Computed properties of Au4Ni (I4/mmm)

Au4Ni was modelled from Pd4Ni (I4/mmm) by replacing Pd by Au.

Structure relaxed by r2SCAN in our DFT code. Also run on that structure: the hybrid HSE06 (our DFT code). Relaxed separately: PBEsol (VASP) and the machine-learned potential PET-OMat-S.

Computing times, on virtual CPUs of a shared Intel Xeon server
Method | k-points | One run
r2SCAN (our DFT code) | 13×13×13 | 4.9 min on 1 CPU
r2SCAN (VASP) | 13×13×13 | not given
PBEsol (VASP) | 13×13×13 | not given
r2SCAN (our DFT code, second run) | 13×13×13 | 3 min on 1 CPU
MS0 (VASP) | 13×13×13 | not given
HSE06 (our DFT code) | 11×11×11 | 2.6 min on 16 CPUs
HISS (our DFT code) | 11×11×11 | 2.2 min on 16 CPUs
PET-OMat-S | n/a | under 1 s on 1 CPU
PBEsol+DMFT (w2dynamics) | 12×12×12 | not given
One run is the wall time to compute the 5-atom cell from scratch, at fixed geometry with those k-points, plus any analysis of its bands, orbitals and charges, which differs between methods. DMFT's k-points and times are for primitive cells, which can have fewer atoms, and one run covers its bands and all the iterations of its loop.

The properties listed below are for a state with no moment on Ni. HSE06 tends to make a metal's bands too wide and its moments too large, so a GGA is often nearer to measurement. The density of states is a broadened average over interpolated bands, and can be 20% or more from the value at the Fermi level itself.

The crystal is tetragonal (I4/mmm). Its primitive cell in JSON:
{"lattice_angstrom": [[0.0, -2.916, 0.0], [-2.916, 0.0, 0.0], [1.458, -1.458, -9.4604]], "species": ["Ni", "Au", "Au", "Au", "Au"], "fractional": [[0.0, 0.0, 0.0], [0.1955, 0.8045, 0.609], [0.8045, 0.1955, 0.391], [0.4137, 0.5863, 0.1726], [0.5863, 0.4137, 0.8274]]}

Formation energy (eV/atom): r2SCAN gives 0.044, PBEsol gives 0.022, PET-OMat-S gives 0.019
Volume per atom (Å³): r2SCAN gives 16.09, PBEsol gives 15.64, PET-OMat-S gives 16.45
Bulk modulus (GPa): PET-OMat-S gives 144
Density of states at E_F (states/eV per atom): r2SCAN gives 0.47, HSE06 gives 0.29, PBEsol gives 0.50

It has no band gap in r2SCAN, and the states at the Fermi level are mainly Ni d. It has none in HSE06 or HISS either. Dynamical mean-field theory (PBEsol+DMFT in w2dynamics; U = 8.5 eV and J = 0.93 eV on Ni d) describes the paramagnet at 600 K. Such results depend on U and J. The paramagnet is a Fermi liquid. It has a mass enhancement of 1.8 and no large unscreened d moment.

At 0 K, PET-OMat-S finds no imaginary vibration in a supercell of 80 atoms. In r2SCAN it is unstable against its elements.